Crystal record: Au2GaPb2 (Cmc21)

This crystal was built from Au2GaSn2 (Cmc21) by replacing Sn by Pb.

Our DFT code relaxed the cell in PBEsol, with our DFT code's soft PAW datasets, plane waves to 420 eV, Gaussian smearing of 0.1 eV. A copy was also relaxed with the hybrid HSE06 (our DFT code) and r2SCAN (our DFT code).

Computing times, on virtual CPUs of a shared AMD EPYC server
Method | k-points | One run
PBEsol (our DFT code) | 8×8×4 | 2.3 min on 1 CPU
v2-sregTM (VASP) | 8×8×4 | not given
r2SCAN (our DFT code) | 8×8×4 | 1.7 min on 1 CPU
HSE06 (our DFT code) | 8×8×4 | 1.8 min on 12 CPUs
HSEsol (our DFT code) | 8×8×4 | 1.8 min on 12 CPUs
One run is the wall time to compute the 10-atom cell from scratch, at fixed geometry with those k-points, plus any analysis of its bands, orbitals and charges, which differs between methods.

PBEsol: This metal's shear constants change too much with the k-mesh or smearing to give. HSE06 tends to make a metal's bands too wide and its moments too large, so a GGA is often nearer to measurement. The density of states is a broadened average over interpolated bands, and can be 20% or more from the value at the Fermi level itself.

The crystal is orthorhombic (Cmc21). Its primitive cell in JSON:
{"lattice_angstrom": [[-6.8389, 0.0, -2.1673], [6.8389, 0.0, -2.1673], [0.0, -8.3939, 0.0]], "species": ["Ga", "Ga", "Pb", "Pb", "Pb", "Pb", "Au", "Au", "Au", "Au"], "fractional": [[0.6359, 0.3641, 0.5726], [0.3641, 0.6359, 0.0726], [0.856, 0.144, 0.7171], [0.144, 0.856, 0.2171], [0.5818, 0.4182, 0.9062], [0.4182, 0.5818, 0.4062], [0.9648, 0.0352, 0.0281], [0.0352, 0.9648, 0.5281], [0.761, 0.239, 0.0873], [0.239, 0.761, 0.5873]]}

At 0 K, PBEsol finds no imaginary vibration at the zone centre.

Method | Formation energy (eV/atom) | Volume per atom (Å³) | Bulk modulus (GPa) | Density of states at E_F (states/eV per atom)
PBEsol | −0.042 | 24.88 | 49 | 0.31
HSE06 | −0.055 | 25.84 | n/a | 0.25
r2SCAN | −0.083 | 25.81 | 52 | 0.28

It has no band gap in PBEsol. It has none in HSE06 or HSEsol either. The machine-learned potential SevenNet-l3i5 has no result, as it relaxes the crystal to another structure.